Relaxed structures: Pt4CoAl5

Shear strain was applied to Pt4CoAl5 between [001] and [100]. The strain is the decrease of the right angle between them, in hundredths of a radian. Indices refer to the conventional cell of the ordered crystal (P4/mmm). Only the atoms relaxed in the strained cells.

Pt4CoAl5 (P4/mmm), spin-polarized, unstable to distortion according to a learned potential, relaxed in PBEsol:
{"group": "P4/mmm", "cell": {"a": 3.017, "c": 15.112}, "sites": [["Al", "1d", 0.5, 0.5, 0.5], ["Al", "2h", 0.5, 0.5, 0.0877], ["Al", "2h", 0.5, 0.5, 0.2929], ["Co", "1a", 0, 0, 0], ["Pt", "2g", 0, 0, 0.1902], ["Pt", "2g", 0, 0, 0.3943]]}

Pt4CoAl5 (P4/mmm), +1.5% shear strain between [001] and [100], spin-polarized, relaxed in PBEsol:
{"group": "P2/m", "cell": {"a": 3.017, "b": 3.017, "c": 15.113, "beta": 90.86}, "sites": [["Al", "1h", 0.5, 0.5, 0.5], ["Al", "2n", 0.4981, 0.5, 0.7071], ["Al", "2n", 0.4997, 0.5, 0.9123], ["Co", "1a", 0, 0, 0], ["Pt", "2m", 0.0013, 0, 0.1902], ["Pt", "2m", 0.0042, 0, 0.3942]]}

Pt4CoAl5 (P4/mmm), +3% shear strain between [001] and [100], spin-polarized, relaxed in PBEsol:
{"group": "P2/m", "cell": {"a": 3.017, "b": 3.017, "c": 15.114, "beta": 91.72}, "sites": [["Al", "1h", 0.5, 0.5, 0.5], ["Al", "2n", 0.4961, 0.5, 0.7071], ["Al", "2n", 0.4994, 0.5, 0.9123], ["Co", "1a", 0, 0, 0], ["Pt", "2m", 0.0026, 0, 0.1901], ["Pt", "2m", 0.0089, 0, 0.394]]}

Pt4CoAl5 (P4/mmm), +4.5% shear strain between [001] and [100], spin-polarized, relaxed in PBEsol:
{"group": "P2/m", "cell": {"a": 3.017, "b": 3.017, "c": 15.117, "beta": 92.58}, "sites": [["Al", "1h", 0.5, 0.5, 0.5], ["Al", "2n", 0.4934, 0.5, 0.7073], ["Al", "2n", 0.499, 0.5, 0.9124], ["Co", "1a", 0, 0, 0], ["Pt", "2m", 0.0041, 0, 0.19], ["Pt", "2m", 0.0151, 0, 0.3935]]}
